Relaxed structures: Zr2WTi2C5

In Zr2WTi2C5, every Ti atom was replaced by Nb or Hf. Each began in the structure of Zr2WTi2C5, and the atoms and the lattice relaxed within its symmetry.

Zr2WNb2C5 (R-3m), relaxed in r2SCAN:
{"group": "R-3m", "cell": {"a": 3.211, "c": 78.565}, "sites": [["C", "6c", 0, 0, 0.0518], ["C", "6c", 0, 0, 0.1503], ["C", "6c", 0, 0, 0.2489], ["C", "6c", 0, 0, 0.3497], ["C", "6c", 0, 0, 0.4482], ["Nb", "3a", 0, 0, 0], ["Nb", "3b", 0, 0, 0.5], ["Nb", "6c", 0, 0, 0.4016], ["W", "6c", 0, 0, 0.0992], ["Zr", "6c", 0, 0, 0.2004], ["Zr", "6c", 0, 0, 0.2996]]}

Zr2WNb2C5 (R-3m), relaxed in PBEsol:
{"group": "R-3m", "cell": {"a": 3.187, "c": 78.044}, "sites": [["C", "6c", 0, 0, 0.0518], ["C", "6c", 0, 0, 0.1504], ["C", "6c", 0, 0, 0.2511], ["C", "6c", 0, 0, 0.3497], ["C", "6c", 0, 0, 0.4483], ["Nb", "3a", 0, 0, 0], ["Nb", "3b", 0, 0, 0.5], ["Nb", "6c", 0, 0, 0.0985], ["W", "6c", 0, 0, 0.4007], ["Zr", "6c", 0, 0, 0.2004], ["Zr", "6c", 0, 0, 0.2996]]}

Zr2WNb2C5 (R-3m), relaxed in HSE06:
{"group": "R-3m", "cell": {"a": 3.194, "c": 78.091}, "sites": [["C", "6c", 0, 0, 0.0518], ["C", "6c", 0, 0, 0.1503], ["C", "6c", 0, 0, 0.249], ["C", "6c", 0, 0, 0.3497], ["C", "6c", 0, 0, 0.4482], ["Nb", "3a", 0, 0, 0], ["Nb", "3b", 0, 0, 0.5], ["Nb", "6c", 0, 0, 0.4018], ["W", "6c", 0, 0, 0.0991], ["Zr", "6c", 0, 0, 0.2004], ["Zr", "6c", 0, 0, 0.2996]]}

Zr2WHf2C5 (R-3m), relaxed in r2SCAN:
{"group": "R-3m", "cell": {"a": 3.254, "c": 79.788}, "sites": [["C", "6c", 0, 0, 0.0516], ["C", "6c", 0, 0, 0.1498], ["C", "6c", 0, 0, 0.2481], ["C", "6c", 0, 0, 0.3502], ["C", "6c", 0, 0, 0.4484], ["Hf", "3a", 0, 0, 0], ["Hf", "3b", 0, 0, 0.5], ["Hf", "6c", 0, 0, 0.4014], ["W", "6c", 0, 0, 0.1004], ["Zr", "6c", 0, 0, 0.2008], ["Zr", "6c", 0, 0, 0.2994]]}

Zr2WHf2C5 (R-3m), relaxed in PBEsol:
{"group": "R-3m", "cell": {"a": 3.231, "c": 79.22}, "sites": [["C", "6c", 0, 0, 0.0515], ["C", "6c", 0, 0, 0.1498], ["C", "6c", 0, 0, 0.2481], ["C", "6c", 0, 0, 0.3502], ["C", "6c", 0, 0, 0.4484], ["Hf", "3a", 0, 0, 0], ["Hf", "3b", 0, 0, 0.5], ["Hf", "6c", 0, 0, 0.4014], ["W", "6c", 0, 0, 0.1003], ["Zr", "6c", 0, 0, 0.2008], ["Zr", "6c", 0, 0, 0.2994]]}

Zr2WHf2C5 (R-3m), held on the lattice of Zr2WTi2C5, relaxed in r2SCAN:
{"group": "R-3m", "cell": {"a": 3.172, "c": 77.749}, "sites": [["C", "6c", 0, 0, 0.0515], ["C", "6c", 0, 0, 0.1499], ["C", "6c", 0, 0, 0.2517], ["C", "6c", 0, 0, 0.3501], ["C", "6c", 0, 0, 0.4485], ["Hf", "3a", 0, 0, 0], ["Hf", "3b", 0, 0, 0.5], ["Hf", "6c", 0, 0, 0.0987], ["W", "6c", 0, 0, 0.3997], ["Zr", "6c", 0, 0, 0.2006], ["Zr", "6c", 0, 0, 0.2993]]}

Zr2WHf2C5 (R-3m), held on the lattice of Zr2WTi2C5, relaxed in PBEsol:
{"group": "R-3m", "cell": {"a": 3.148, "c": 77.189}, "sites": [["C", "6c", 0, 0, 0.0514], ["C", "6c", 0, 0, 0.1499], ["C", "6c", 0, 0, 0.2483], ["C", "6c", 0, 0, 0.3501], ["C", "6c", 0, 0, 0.4485], ["Hf", "3a", 0, 0, 0], ["Hf", "3b", 0, 0, 0.5], ["Hf", "6c", 0, 0, 0.4013], ["W", "6c", 0, 0, 0.1003], ["Zr", "6c", 0, 0, 0.2007], ["Zr", "6c", 0, 0, 0.2994]]}
